Relaxed structures: NaPb3

In NaPb3, every Pb atom was replaced by Sn, Tl or Bi. Each began in the structure of NaPb3, and the atoms and the lattice relaxed within its symmetry.

NaBi3 (Pm-3m), relaxed in PBE (GPAW):
{"group": "Pm-3m", "cell": {"a": 4.964}, "sites": [["Bi", "3c", 0, 0.5, 0.5], ["Na", "1a", 0, 0, 0]]}

NaSn3 (Pm-3m), held on the lattice of NaPb3, relaxed in PBEsol (VASP):
{"group": "Pm-3m", "cell": {"a": 4.85}, "sites": [["Na", "1a", 0, 0, 0], ["Sn", "3c", 0, 0.5, 0.5]]}
